Relaxed structures: TaTe2

Biaxial strain was applied to a sheet of TaTe2 in its plane. Positive strain is tensile. Only the atoms relaxed in the strained cells.

A sheet of TaTe2, relaxed in LDA (GPAW):
3
Lattice="1.7989 -3.1158 0 1.7989 3.1158 0 0 0 16.624" pbc="T T F"
Te 1.799 1.039 6.498
Ta 1.799 -1.039 8.312
Te 1.799 1.039 10.126

A sheet of TaTe2, relaxed in PBE (CP2K):
3
Lattice="1.8605 -3.2225 0 1.8605 3.2225 0 0 0 16.624" pbc="T T F"
Te 1.861 1.074 6.48
Ta 1.861 -1.074 8.312
Te 1.861 1.074 10.144

A sheet of TaTe2, +1.5% biaxial strain in its plane, relaxed in LDA (GPAW):
3
Lattice="1.8262 -3.163 0 1.8262 3.163 0 0 0 16.624" pbc="T T F"
Te 1.826 1.054 6.518
Ta 1.826 -1.054 8.312
Te 1.826 1.054 10.106

A sheet of TaTe2, +1.5% biaxial strain in its plane, relaxed in r2SCAN (VASP):
3
Lattice="1.8844 -3.2639 0 1.8844 3.2639 0 0 0 16.624" pbc="T T F"
Te 1.884 1.088 6.521
Ta 1.884 -1.088 8.312
Te 1.884 1.088 10.103

A sheet of TaTe2, +1.5% biaxial strain in its plane, relaxed in PBE (CP2K):
3
Lattice="1.8882 -3.2705 0 1.8882 3.2705 0 0 0 16.624" pbc="T T F"
Te 1.888 1.09 6.498
Ta 1.888 -1.09 8.312
Te 1.888 1.09 10.126

A sheet of TaTe2, +3% biaxial strain in its plane, relaxed in LDA (GPAW):
3
Lattice="1.8532 -3.2098 0 1.8532 3.2098 0 0 0 16.624" pbc="T T F"
Te 1.853 1.07 6.537
Ta 1.853 -1.07 8.312
Te 1.853 1.07 10.087

A sheet of TaTe2, +3% biaxial strain in its plane, relaxed in r2SCAN (VASP):
3
Lattice="1.9123 -3.3121 0 1.9123 3.3121 0 0 0 16.624" pbc="T T F"
Te 1.912 1.104 6.539
Ta 1.912 -1.104 8.312
Te 1.912 1.104 10.085

A sheet of TaTe2, +3% biaxial strain in its plane, relaxed in PBE (CP2K):
3
Lattice="1.9161 -3.3189 0 1.9161 3.3189 0 0 0 16.624" pbc="T T F"
Te 1.916 1.106 6.515
Ta 1.916 -1.106 8.312
Te 1.916 1.106 10.109

A sheet of TaTe2, +4.5% biaxial strain in its plane, relaxed in LDA (GPAW):
3
Lattice="1.8802 -3.2565 0 1.8802 3.2565 0 0 0 16.624" pbc="T T F"
Te 1.88 1.086 6.555
Ta 1.88 -1.086 8.312
Te 1.88 1.086 10.069

A sheet of TaTe2, +4.5% biaxial strain in its plane, relaxed in r2SCAN (VASP):
3
Lattice="1.9401 -3.3604 0 1.9401 3.3604 0 0 0 16.624" pbc="T T F"
Te 1.94 1.12 6.555
Ta 1.94 -1.12 8.312
Te 1.94 1.12 10.069

A sheet of TaTe2, +4.5% biaxial strain in its plane, relaxed in PBE (CP2K):
3
Lattice="1.944 -3.3672 0 1.944 3.3672 0 0 0 16.624" pbc="T T F"
Te 1.944 1.122 6.531
Ta 1.944 -1.122 8.312
Te 1.944 1.122 10.093
